Relaxed structures: In2AlAs2Sb

Films of In2AlAs2Sb with (010) faces were cut to different thicknesses. Each has the bulk's composition, and bare surfaces. Indices refer to the conventional cell of the ordered crystal (Imm2). On the tetragonal axes of the simpler crystal in which Al and In aren't told apart, (010) is of the type {100}. The in-plane lattice was held at the bulk's, and all atoms relaxed.

The (010) surface of In2AlAs2Sb (Imm2), 8.7 Å film, relaxed in PBEsol (VASP):
24
Lattice="4.3041 0 0 0 18.2915 0 0 0 19.5028" pbc="T T F"
As 2.152 3.183 6.176
Sb 2.152 8.956 6.208
As 2.152 15.206 6.252
In 0 4.416 7.03
Al 0 16.289 6.954
In 0 10.38 7.192
In 2.152 1.782 8.413
Al 2.152 7.69 8.565
In 2.152 13.922 8.572
Sb 0 0.016 8.667
As 0 6.37 8.766
As 0 12.393 8.836
As 2.152 3.248 10.667
As 2.152 15.515 10.737
Sb 2.152 9.161 10.836
In 0 4.777 10.931
Al 0 16.836 10.938
In 0 10.928 11.089
In 2.152 1.235 12.311
Al 2.152 7.143 12.549
In 2.152 13.562 12.473
As 0 6.06 13.251
As 0 12.329 13.327
Sb 0 18.102 13.295
